Relaxed structures: Sc2CS

In Sc2CS, one S atom in 8 was replaced by As or Sb. All runs used one cell of 32 atoms, in which the atoms and the lattice relaxed.

Sc2CS (P63/mmc), relaxed in r2SCAN:
{"group": "P6_3/mmc", "cell": {"a": 3.448, "c": 11.925}, "sites": [["C", "2a", 0, 0, 0], ["S", "2d", "1/3", "2/3", 0.75], ["Sc", "4f", "1/3", "2/3", 0.1024]]}

Sc2CS (P63/mmc), relaxed in r2SCAN+SOC:
{"group": "P6_3/mmc", "cell": {"a": 3.448, "c": 11.925}, "sites": [["C", "2a", 0, 0, 0], ["S", "2d", "1/3", "2/3", 0.75], ["Sc", "4f", "1/3", "2/3", 0.1024]]}

Sc2CS (P63/mmc), relaxed in HSE06:
{"group": "P6_3/mmc", "cell": {"a": 3.439, "c": 11.907}, "sites": [["C", "2a", 0, 0, 0], ["S", "2c", "1/3", "2/3", 0.25], ["Sc", "4f", "1/3", "2/3", 0.602]]}

As substituting for S in Sc2CS (P63/mmc), 1 in 8, relaxed in r2SCAN:
{"group": "P-6m2", "cell": {"a": 6.899, "c": 12.011}, "sites": [["As", "1a", 0, 0, 0], ["C", "2h", "1/3", "2/3", 0.2517], ["C", "6n", 0.3353, 0.1677, 0.252], ["S", "1f", "2/3", "1/3", 0.5], ["S", "3j", 0.0003, 0.5002, 0], ["S", "3k", 0.1665, 0.333, 0.5], ["Sc", "2g", 0, 0, 0.3525], ["Sc", "2i", "2/3", "1/3", 0.149], ["Sc", "6n", 0.168, 0.3359, 0.1492], ["Sc", "6n", 0.5007, 0.0014, 0.3537]]}

As substituting for S in Sc2CS (P63/mmc), 1 in 8, relaxed in PBEsol:
{"group": "P-6m2", "cell": {"a": 6.823, "c": 11.909}, "sites": [["As", "1a", 0, 0, 0], ["C", "2h", "1/3", "2/3", 0.252], ["C", "6n", 0.3353, 0.1676, 0.252], ["S", "1f", "2/3", "1/3", 0.5], ["S", "3j", 0.0006, 0.5003, 0], ["S", "3k", 0.1664, 0.3329, 0.5], ["Sc", "2g", 0, 0, 0.353], ["Sc", "2i", "2/3", "1/3", 0.1485], ["Sc", "6n", 0.1683, 0.3366, 0.1493], ["Sc", "6n", 0.5007, 0.0015, 0.3543]]}

As substituting for S in Sc2CS (P63/mmc), 1 in 8, relaxed in r2SCAN+SOC:
{"group": "P-6m2", "cell": {"a": 6.899, "c": 12.009}, "sites": [["As", "1a", 0, 0, 0], ["C", "2h", "1/3", "2/3", 0.2517], ["C", "6n", 0.3354, 0.1677, 0.252], ["S", "1f", "2/3", "1/3", 0.5], ["S", "3j", 0.0003, 0.5002, 0], ["S", "3k", 0.1665, 0.333, 0.5], ["Sc", "2g", 0, 0, 0.3525], ["Sc", "2i", "2/3", "1/3", 0.1489], ["Sc", "6n", 0.168, 0.336, 0.1492], ["Sc", "6n", 0.5007, 0.0014, 0.3537]]}

As substituting for S in Sc2CS (P63/mmc), 1 in 8, relaxed in HSE06:
{"group": "P-6m2", "cell": {"a": 6.878, "c": 12.003}, "sites": [["As", "1a", 0, 0, 0], ["C", "2h", "1/3", "2/3", 0.2517], ["C", "6n", 0.3354, 0.1677, 0.2522], ["S", "1f", "2/3", "1/3", 0.5], ["S", "3j", 0.0003, 0.5002, 0], ["S", "3k", 0.1665, 0.333, 0.5], ["Sc", "2g", 0, 0, 0.3522], ["Sc", "2i", "2/3", "1/3", 0.1495], ["Sc", "6n", 0.1681, 0.3362, 0.15], ["Sc", "6n", 0.5008, 0.0016, 0.3534]]}

Sb substituting for S in Sc2CS (P63/mmc), 1 in 8, relaxed in r2SCAN:
{"group": "P-6m2", "cell": {"a": 6.92, "c": 12.131}, "sites": [["C", "2h", "1/3", "2/3", 0.255], ["C", "6n", 0.3367, 0.1683, 0.2543], ["S", "1f", "2/3", "1/3", 0.5], ["S", "3j", 0.0017, 0.5008, 0], ["S", "3k", 0.1663, 0.3326, 0.5], ["Sb", "1a", 0, 0, 0], ["Sc", "2g", 0, 0, 0.3534], ["Sc", "2i", "2/3", "1/3", 0.1505], ["Sc", "6n", 0.1718, 0.3436, 0.1553], ["Sc", "6n", 0.5018, 0.0036, 0.3557]]}

Sb substituting for S in Sc2CS (P63/mmc), 1 in 8, relaxed in PBEsol:
{"group": "P-6m2", "cell": {"a": 6.835, "c": 12.042}, "sites": [["C", "2h", "1/3", "2/3", 0.2559], ["C", "6n", 0.3363, 0.1681, 0.2542], ["S", "1f", "2/3", "1/3", 0.5], ["S", "3j", 0.0023, 0.5011, 0], ["S", "3k", 0.1662, 0.3325, 0.5], ["Sb", "1a", 0, 0, 0], ["Sc", "2g", 0, 0, 0.3542], ["Sc", "2i", "2/3", "1/3", 0.1503], ["Sc", "6n", 0.1721, 0.3441, 0.156], ["Sc", "6n", 0.5017, 0.0035, 0.3566]]}

Sb substituting for S in Sc2CS (P63/mmc), 1 in 8, relaxed in r2SCAN+SOC:
{"group": "P-6m2", "cell": {"a": 6.92, "c": 12.129}, "sites": [["C", "2h", "1/3", "2/3", 0.255], ["C", "6n", 0.3367, 0.1683, 0.2543], ["S", "1f", "2/3", "1/3", 0.5], ["S", "3j", 0.0017, 0.5008, 0], ["S", "3k", 0.1663, 0.3326, 0.5], ["Sb", "1a", 0, 0, 0], ["Sc", "2g", 0, 0, 0.3534], ["Sc", "2i", "2/3", "1/3", 0.1505], ["Sc", "6n", 0.1718, 0.3436, 0.1553], ["Sc", "6n", 0.5018, 0.0036, 0.3557]]}

Sb substituting for S in Sc2CS (P63/mmc), 1 in 8, relaxed in HSE06:
{"group": "P-6m2", "cell": {"a": 6.899, "c": 12.119}, "sites": [["C", "2h", "1/3", "2/3", 0.2551], ["C", "6n", 0.3367, 0.1683, 0.2544], ["S", "1f", "2/3", "1/3", 0.5], ["S", "3j", 0.0017, 0.5009, 0], ["S", "3k", 0.1663, 0.3326, 0.5], ["Sb", "1a", 0, 0, 0], ["Sc", "2g", 0, 0, 0.3531], ["Sc", "2i", "2/3", "1/3", 0.1509], ["Sc", "6n", 0.1717, 0.3434, 0.1559], ["Sc", "6n", 0.5019, 0.0037, 0.3553]]}
